Crystal record: TiFe3N (Pm-3m)

TiFe3N was modelled from MnFe3N (Pm-3m; itself made from Fe4N by substitution) by replacing Mn by Ti.

How was it computed?
We optimised the atoms and lattice with plane-wave PBEsol in GPAW, keeping the symmetry. We then ran all-electron LDA (FLEUR) on the result. For comparison we relaxed it with the machine-learned potential MACE-MPA-0.

Computing times, on virtual CPUs of a shared server
Method | k-points | One run
PBEsol (GPAW) | 10×10×10 | 2 min on 6 CPUs
LDA (FLEUR) | 10×10×10 | not given
rSCAN (VASP) | 10×10×10 | not given
MACE-MPA-0 | n/a | under 1 s on 1 CPU
One run is the wall time to compute the 5-atom cell from scratch, at fixed geometry with those k-points, plus any analysis of its bands, orbitals and charges, which differs between methods.

The density of states is a broadened average over interpolated bands, and can be 20% or more from the value at the Fermi level itself. The spins were started parallel, and another order may lie lower.

Where are the atoms?
The crystal is cubic, Pm-3m (No. 221), with a = 3.718 Å. Its sites are N 1b (1/2, 1/2, 1/2); Ti 1a (0, 0, 0); Fe 3c (0, 1/2, 1/2).

What does the calculation predict?
Formation energy (eV/atom): PBEsol gives −0.366, MACE-MPA-0 gives −0.283
Spin moment per atom (μB): PBEsol gives 0.26, LDA gives 0.00
Volume per atom (Å³): PBEsol gives 10.28, MACE-MPA-0 gives 10.75
Bulk modulus (GPa): MACE-MPA-0 gives 207
Density of states at E_F (states/eV per atom): PBEsol gives 0.79, LDA gives 0.94

It has no band gap in PBEsol, and the states at the Fermi level are mainly Fe d. In VASP, PBEsol gives a formation energy of −0.416 eV/atom.

What is known of its stability?
At 0 K, MACE-MPA-0 finds it unstable, with imaginary vibration in a supercell of 40 atoms (down to 40i cm⁻¹).